Relaxed structures: HfZrTi2O8

One point defect at a time was put into HfZrTi2O8: O vacancy (site 4 of 8); O vacancy (site 8 of 8); Ti vacancy (site 1 of 2). The perfect cell has 24 atoms. Its lattice was held, and the atoms relaxed.

A neutral O vacancy (site 4 of 8) in HfZrTi2O8 (Pm), 24-atom cell, relaxed in PBEsol (VASP):
23
Lattice="-3.8512 0.0012 -6.131 3.8512 0.0012 -6.131 0 -9.3366 0.0018" pbc="T T T"
Ti 0.01 -8.38 -12.215
O 0.008 -6.406 -12.061
O 0.202 -0.004 -10.714
Ti -0.037 -0.934 -9.158
O 0.033 -2.878 -8.996
O -1.926 -4.866 -7.849
O 1.926 -4.929 -7.804
O 0.145 -0.03 -7.619
O -1.926 -7.935 -6.318
Hf -1.926 -5.825 -6.19
Ti -0.01 -8.381 -6.084
Hf 1.926 -5.844 -6.119
O 1.926 -7.957 -6.036
O -0.008 -6.407 -5.93
O -1.926 -4.475 -4.784
O 1.926 -4.444 -4.771
O -0.202 -0.005 -4.583
O 1.926 -1.353 -3.176
Zr -1.926 -3.567 -3.083
Zr 1.926 -3.489 -3.104
Ti 0.037 -0.936 -3.027
O -0.033 -2.879 -2.865
O -0.145 -0.031 -1.488

A neutral O vacancy (site 8 of 8) in HfZrTi2O8 (Pm), 24-atom cell, relaxed in PBEsol (VASP):
23
Lattice="-3.8512 0.0012 -6.131 3.8512 0.0012 -6.131 0 -9.3366 0.0018" pbc="T T T"
Ti 0.026 -8.387 -12.213
O -0.032 -6.425 -12.103
O -0.146 -9.29 -10.674
O -1.926 -1.362 -9.106
Ti 0.009 -0.945 -9.143
O 0.007 -2.908 -8.984
O -1.926 -4.935 -7.849
O 1.926 -4.893 -7.843
O 0.19 -9.33 -7.627
O -1.926 -7.956 -6.203
Hf -1.926 -5.864 -6.18
Hf 1.926 -5.797 -6.157
Ti -0.026 -8.388 -6.082
O 0.032 -6.426 -5.972
O -1.926 -4.501 -4.798
O 1.926 -4.432 -4.774
O 0.146 -9.291 -4.543
O -1.926 -1.379 -3.244
Zr -1.926 -3.533 -3.126
Zr 1.926 -3.519 -3.068
Ti -0.009 -0.946 -3.012
O -0.007 -2.909 -2.853
O -0.19 -9.331 -1.496

A neutral Ti vacancy (site 1 of 2) in HfZrTi2O8 (Pm), 24-atom cell, spin-polarized, relaxed in PBEsol (VASP):
23
Lattice="-3.8512 0.0012 -6.131 3.8512 0.0012 -6.131 0 -9.3366 0.0018" pbc="T T T"
Ti -0.052 -8.474 -12.132
O -0.637 -9.078 -10.488
O 0.074 -2.997 -9.148
O 1.976 -4.887 -7.992
O -1.989 -4.798 -7.992
O 0.352 -0.279 -6.61
Hf -2.017 -5.85 -6.39
Hf 1.885 -5.832 -6.352
O -0.063 -6.425 -6.299
O 1.861 -8.022 -5.909
O -2.022 -8.02 -5.836
Ti -0.146 -8.241 -5.596
O -2.008 -4.617 -4.938
O 1.962 -4.532 -4.948
O 0.01 -8.493 -3.804
O -1.321 -1.576 -3.794
O 1.729 -1.378 -3.644
Zr -1.944 -3.536 -3.305
Zr 2.056 -3.45 -3.314
Ti 0.126 -0.769 -2.984
O 0.05 -2.924 -2.776
O 0.003 -0.336 -1.183
O -0.075 -6.555 -0.294
